Monoclinic Ba2SrCaSeS3 from first principles

Ba2SrCaSeS3 was modelled from Ba2SrCaSe4 (P2/m) by replacing 75% of the Se by S in an ordered pattern.

Method
We optimised the atoms and lattice with plane-wave HSE06 in our DFT code, keeping the symmetry. For comparison we relaxed it with r2SCAN (our DFT code) and the machine-learned potential PET-MAD-S 1.6.

Computing times, on virtual CPUs of a shared AMD EPYC server
Method | k-points | One run
HSE06 (our DFT code) | 4×6×4 | 2.5 min on 2 CPUs
r2SCAN (our DFT code) | 4×6×4 | 1.7 min on 1 CPU
GLLB-SC (GPAW) | 4×6×4 | not given
r2SCAN-L (VASP) | 4×6×4 | not given
DSH (our DFT code) | 2×4×2 | 98 s on 1 CPU
PET-MAD-S 1.6 | n/a | under 1 s on 1 CPU
One run is the wall time to compute the 8-atom cell from scratch, at fixed geometry with those k-points, plus any analysis of its bands, orbitals and charges, which differs between methods. One run of DSH (our DFT code) leaves out the run for its permittivity.

The formation energy's elemental references include the S8 molecule.

Structure
data_Ba2SrCaSeS3
_symmetry_space_group_name_H-M 'Pm'
_symmetry_Int_Tables_number 6
_cell_length_a 7.593
_cell_length_b 4.373
_cell_length_c 7.617
_cell_angle_alpha 90
_cell_angle_beta 109.54
_cell_angle_gamma 90
loop_
_atom_site_label
_atom_site_fract_x
_atom_site_fract_y
_atom_site_fract_z
Ca1 0.4937 0 0.4955
S1 0.2492 0 0.7322
S2 0.751 0 0.266
S3 0.2627 0.5 0.2719
Se1 0.7369 0.5 0.7277
Sr1 0.0038 0.5 0.4975
Ba1 0.0051 0 0.0056
Ba2 0.4977 0.5 0.0036

Properties
Band gap (eV): HSE06 gives 3.02, r2SCAN gives 2.49
Formation energy (eV/atom): HSE06 gives −2.272, r2SCAN gives −2.401, PET-MAD-S 1.6 gives −2.432
Volume per atom (Å³): HSE06 gives 29.80, r2SCAN gives 29.92, PET-MAD-S 1.6 gives 29.87
Bulk modulus (GPa): PET-MAD-S 1.6 gives 49

In HSE06 the gap is nearly direct. GLLB-SC in the program GPAW disagrees on the band gap, giving 4.28 eV.

Stability
At 0 K, PBEsol in our DFT code finds no imaginary vibration at the zone centre. Its HSE06 energy of mixing from Ba2SrCaSe4 and Ba2SrCaS4 in the P2/m structure is +4 meV/atom.